Crystal record: Mn2RhCo5B2 (P4/mbm)

The starting structure is that of Mg2Ir5ZnB2 (P4/mbm), with Mg replaced by Mn, Ir replaced by Co, and Zn replaced by Rh.

Method
VASP relaxed the atoms and the lattice in PBE, with PBE PAW potentials (B, Mn_pv, Co, Rh_pv), a 520 eV cutoff, Gaussian smearing of 0.1 eV and 3×3×10 k-points along the computed cell's own vectors. The spins are collinear and spin–orbit coupling is left out, so no moment has an orbital part. An atom's moment is the part within a sphere round it, so the atoms' moments needn't add up to the cell's. In a test, such moments on V to Ni lay typically 0.2 to 0.4 μB from measured ordered moments.

Computing times, on virtual CPUs of a shared Intel Xeon server
Method | k-points | Work | Runs | Total CPU time
PBE (VASP) | 3×3×10 | 1 cell of 20 atoms, relaxed | 4 | 6.1 h
A total includes any relaxation, mostly from another method's geometry, and further runs for band edges, spin states, other properties or references, whose cells and meshes can differ.

A machine-learned potential finds that the relaxed structure, once disturbed, distorts and gains about 18 meV per atom or more. The PBE formation energy is against the pure elements, each relaxed by the same method, and has no fitted corrections. In a test on known compounds, such values lay typically 0.05 eV per atom from measured enthalpies, and over 0.18 in one case of ten. It doesn't show whether the crystal is stable against other compounds.

Structure
The crystal is tetragonal (P4/mbm). Its 20-atom cell in POSCAR format:
Mn2RhCo5B2
1.0
8.6986 0 0
0 8.6986 0
0 0 2.8223
B Mn Co Rh
4 4 10 2
Direct
0.121 0.621 0
0.879 0.379 0
0.379 0.121 0
0.621 0.879 0
0.3228 0.8228 0
0.6772 0.1772 0
0.1772 0.3228 0
0.8228 0.6772 0
0.569 0.7242 0.5
0.431 0.2758 0.5
0.931 0.2242 0.5
0.069 0.7758 0.5
0.7758 0.931 0.5
0.2242 0.069 0.5
0.2758 0.569 0.5
0.7242 0.431 0.5
0 0.5 0.5
0.5 0 0.5
0.5 0.5 0
0 0 0

Spin moments in μB, in the same order of atoms:
PBE: −0.11 −0.11 −0.11 −0.11 3.38 3.38 3.38 3.38 1.10 1.10 1.10 1.10 1.10 1.10 1.10 1.10 0.62 0.62 0.91 0.91

Results
Net spin moment of the 20-atom cell: PBE gives 24.89 μB
Formation energy: PBE gives −0.112 eV/atom
Volume: PBE gives 10.68 Å³ per atom

In PBE the state given has parallel spins, and no gap or one of under 0.1 eV. Its spins started with sizes of 4 μB on Mn and 2.5 μB on Co. The crystal was first relaxed from a start with parallel spins, and two other patterns of signs were then tried at that geometry. Both ended with much the same moments as the first. An order that wasn't tried may lie lower. The relaxation kept the symmetry of the atoms and their starting spins. Any distortions of under 0.02 Å were then averaged out.